Crystal record: MoReSe4 (R3m)

MoReSe4 was modelled from MoReS4 (R3m; itself made from MoS2 by substitution) by replacing S by Se.

How was it computed?
The geometry is from rev-vdW-DF2 (VASP, 450 eV cutoff) under symmetry constraints.

Computing times, on virtual CPUs of a shared Intel Xeon server
Method | k-points | One run
rev-vdW-DF2 (VASP) | 14×14×14 | 3.6 min on 12 CPUs
One run is the wall time to compute the 6-atom cell from scratch, at fixed geometry with those k-points, plus any analysis of its bands, orbitals and charges, which differs between methods.

A machine-learned potential finds that this structure, once disturbed, distorts and gains at least 50 meV per atom. The density of states is a broadened average over interpolated bands, and can be 20% or more from the value at the Fermi level itself. Bulk MoReSe4 was computed with parallel spins. At its relaxed geometry under rev-vdW-DF2, one antiparallel start ends within 15 meV per magnetic atom, so the true order is left open.

Where are the atoms?
Trigonal, R3m (No. 160, hexagonal axes), with a = 3.317 Å, c = 38.486 Å
Se 3a (0, 0, 0.7096), 3a (0, 0, 0.6237), 3a (0, 0, 0.2100), 3a (0, 0, 0.1230)
Mo 3a (0, 0, 0.4998)
Re 3a (0, 0, 0.9998)

What does the calculation predict?
Property | rev-vdW-DF2
Formation energy (eV/atom) | −0.376
Spin moment per atom (μB) | 0.07
Volume per atom (Å³) | 20.37
Density of states at E_F (states/eV per atom) | 0.62

It has no band gap in rev-vdW-DF2, and the states at the Fermi level are mainly Re d.